Hexagonal CrMoB4 from first principles

This crystal was derived from WMoB4 (P-6m2; itself made from WB2 by substitution) by replacing W by Cr.

How was it computed?
PBE: plane-wave DFT (VASP), gave the structure
PET-OMat-S: machine-learned potential, relaxed for itself
PBEsol: plane-wave DFT (GPAW), relaxed for itself

Computing times, on virtual CPUs of a shared server
Method | k-points | One run
PBE (VASP) | 13×13×3 | not given
PBEsol (GPAW) | 13×13×3 | 2.4 min on 2 CPUs
TPSS (VASP) | 13×13×3 | not given
PET-OMat-S | n/a | under 1 s on 1 CPU
One run is the wall time to compute the 12-atom cell from scratch, at fixed geometry with those k-points, plus any analysis of its bands, orbitals and charges, which differs between methods.

The density of states is a broadened average over interpolated bands, and can be 20% or more from the value at the Fermi level itself. The properties listed below are for a state with no moment on Cr.

Where are the atoms?
The crystal is hexagonal, P-6m2 (No. 187), with a = 2.971 Å, c = 13.398 Å. Its sites are B 2i (2/3, 1/3, 0.2864), 2g (0, 0, 0.2397), 1c (1/3, 2/3, 0), 1a (0, 0, 0), 1f (2/3, 1/3, 1/2), 1d (1/3, 2/3, 1/2); Mo 2i (2/3, 1/3, 0.1203); Cr 2g (0, 0, 0.3951).

What is known of its stability?
At 0 K, PET-OMat-S finds no imaginary vibration in a supercell of 48 atoms.

What does the calculation predict?
Formation energy (eV/atom): PBE gives −0.422, PET-OMat-S gives −0.412, PBEsol gives −0.463
Volume per atom (Å³): PBE gives 8.53, PET-OMat-S gives 8.55, PBEsol gives 8.36
Bulk modulus (GPa): PET-OMat-S gives 295
Density of states within 0.4 eV of E_F (states/eV per atom): PBE gives 0.34, PBEsol gives 0.33

It has no band gap in PBE, and the states at the Fermi level are mainly Cr d and Mo d.

What has been measured?
A sample of this composition has been made, with a cell that fits P6/mmm (Post et al., 1954).